Orthorhombic MnCoPt2Pd2Ni2 from first principles

This crystal was modelled from FePtPdNi (Pmmm; itself made from Ni3Fe by substitution) by replacing Fe by Mn, then making a 1 + 1 superlattice of Mn and Co (001) planes ({100} on the underlying tetragonal axes).

We optimised the atoms and lattice with plane-wave PBEsol in VASP, keeping the symmetry. We then ran r2SCAN (VASP) on the result. For comparison we relaxed it with the machine-learned potential PET-OMat-S.

Computing times, on virtual CPUs of a shared server
Method | k-points | One run
PBEsol (VASP) | 10×10×5 | 2.9 min on 8 CPUs
r2SCAN (VASP) | 10×10×5 | 7.3 min on 16 CPUs
PET-OMat-S | n/a | under 1 s on 1 CPU
One run is the wall time to compute the 8-atom cell from scratch, at fixed geometry with those k-points, plus any analysis of its bands, orbitals and charges, which differs between methods.

The density of states is a broadened average over interpolated bands, and can be 20% or more from the value at the Fermi level itself. The formation energy's elemental references include antiferromagnetic fcc Mn. The spins were started parallel, and another order may lie lower.

Property | PBEsol | PET-OMat-S | r2SCAN
Formation energy (eV/atom) | −0.100 | −0.134 | n/a
Spin moment per atom (μB) | 1.04 | n/a | 1.16
Volume per atom (Å³) | 13.05 | 13.64 | n/a
Bulk modulus (GPa) | n/a | 165 | n/a
Density of states within 0.4 eV of E_F (states/eV per atom) | 1.16 | n/a | 0.68

It has no band gap in PBEsol.

At 0 K, PET-OMat-S finds no imaginary vibration in a supercell of 32 atoms.

The crystal is orthorhombic (Pmmm). Its primitive cell in extended XYZ format, in Å:
8
Lattice="3.6248 0 0 0 3.7741 0 0 0 7.6335" pbc="T T T"
Co 0 0 0
Mn 0 0 3.817
Ni 0 1.887 1.863
Ni 0 1.887 5.77
Pd 1.812 0 1.88
Pd 1.812 0 5.753
Pt 1.812 1.887 0
Pt 1.812 1.887 3.817